Relaxed structures: CdAl2Se4

In CdAl2Se4, one Cd atom in 5 was replaced by Ag, Au or Bi. All runs used one cell of 35 atoms, in which the atoms and the lattice relaxed.

Ag substituting for Cd in CdAl2Se4 (I-4), 1 in 5, spin-polarized, relaxed in r2SCAN (VASP):
{"group": "I-4", "cell": {"a": 13.074, "c": 10.637}, "sites": [["Ag", "2a", 0, 0, 0], ["Al", "2b", 0, 0, 0.5], ["Al", "2c", 0, 0.5, 0.25], ["Al", "8g", 0.0987, 0.1988, 0.7542], ["Al", "8g", 0.102, 0.6969, 0.9982], ["Cd", "8g", 0.1009, 0.7014, 0.5018], ["Se", "8g", 0.038, 0.3474, 0.8629], ["Se", "8g", 0.0465, 0.863, 0.6389], ["Se", "8g", 0.0557, 0.8385, 0.1274], ["Se", "8g", 0.0597, 0.3525, 0.3623], ["Se", "8g", 0.2399, 0.744, 0.8611]]}

Ag substituting for Cd in CdAl2Se4 (I-4), 1 in 5, spin-polarized, relaxed in PBEsol (VASP):
{"group": "I-4", "cell": {"a": 12.893, "c": 10.602}, "sites": [["Ag", "2a", 0, 0, 0], ["Al", "2b", 0, 0, 0.5], ["Al", "2d", 0, 0.5, 0.75], ["Al", "8g", 0.0986, 0.1984, 0.2454], ["Al", "8g", 0.1021, 0.6966, 0.0015], ["Cd", "8g", 0.101, 0.7016, 0.4984], ["Se", "8g", 0.0379, 0.352, 0.1395], ["Se", "8g", 0.0509, 0.8384, 0.8705], ["Se", "8g", 0.0512, 0.8634, 0.3584], ["Se", "8g", 0.0598, 0.3475, 0.641], ["Se", "8g", 0.2394, 0.7484, 0.1415]]}

Au substituting for Cd in CdAl2Se4 (I-4), 1 in 5, spin-polarized, relaxed in r2SCAN (VASP):
{"group": "I-4", "cell": {"a": 13.062, "c": 10.633}, "sites": [["Al", "2b", 0, 0, 0.5], ["Al", "2c", 0, 0.5, 0.25], ["Al", "8g", 0.0979, 0.1978, 0.7553], ["Al", "8g", 0.1028, 0.6966, 0.9962], ["Au", "2a", 0, 0, 0], ["Cd", "8g", 0.1004, 0.7014, 0.5022], ["Se", "8g", 0.0379, 0.3475, 0.8621], ["Se", "8g", 0.0473, 0.8635, 0.6395], ["Se", "8g", 0.0551, 0.8391, 0.1242], ["Se", "8g", 0.0603, 0.3526, 0.3625], ["Se", "8g", 0.2413, 0.7436, 0.86]]}

Au substituting for Cd in CdAl2Se4 (I-4), 1 in 5, spin-polarized, relaxed in PBEsol (VASP):
{"group": "I-4", "cell": {"a": 12.889, "c": 10.595}, "sites": [["Al", "2b", 0, 0, 0.5], ["Al", "2d", 0, 0.5, 0.75], ["Al", "8g", 0.0979, 0.1975, 0.2444], ["Al", "8g", 0.1029, 0.6962, 0.0033], ["Au", "2a", 0, 0, 0], ["Cd", "8g", 0.1005, 0.7017, 0.498], ["Se", "8g", 0.0379, 0.3519, 0.1402], ["Se", "8g", 0.0503, 0.8386, 0.8733], ["Se", "8g", 0.0518, 0.8639, 0.3579], ["Se", "8g", 0.0602, 0.3476, 0.6408], ["Se", "8g", 0.2407, 0.748, 0.1425]]}

Bi substituting for Cd in CdAl2Se4 (I-4), 1 in 5, spin-polarized, relaxed in r2SCAN (VASP):
{"group": "I-4", "cell": {"a": 13.379, "c": 10.47}, "sites": [["Al", "2b", 0, 0, 0.5], ["Al", "2c", 0, 0.5, 0.25], ["Al", "8g", 0.1015, 0.1995, 0.7519], ["Al", "8g", 0.1019, 0.6896, 0.9983], ["Bi", "2a", 0, 0, 0], ["Cd", "8g", 0.1047, 0.7036, 0.5045], ["Se", "8g", 0.0402, 0.3438, 0.8626], ["Se", "8g", 0.0421, 0.8632, 0.6395], ["Se", "8g", 0.0526, 0.3545, 0.3659], ["Se", "8g", 0.0607, 0.8232, 0.1381], ["Se", "8g", 0.2371, 0.7417, 0.8641]]}

Bi substituting for Cd in CdAl2Se4 (I-4), 1 in 5, spin-polarized, relaxed in PBEsol (VASP):
{"group": "I-4", "cell": {"a": 13.208, "c": 10.423}, "sites": [["Al", "2b", 0, 0, 0.5], ["Al", "2c", 0, 0.5, 0.25], ["Al", "8g", 0.1014, 0.199, 0.752], ["Al", "8g", 0.1017, 0.6891, 0.9977], ["Bi", "2a", 0, 0, 0], ["Cd", "8g", 0.105, 0.704, 0.5045], ["Se", "8g", 0.0406, 0.3482, 0.8593], ["Se", "8g", 0.0467, 0.8638, 0.6428], ["Se", "8g", 0.0527, 0.35, 0.3632], ["Se", "8g", 0.0557, 0.8223, 0.1409], ["Se", "8g", 0.2366, 0.746, 0.8614]]}
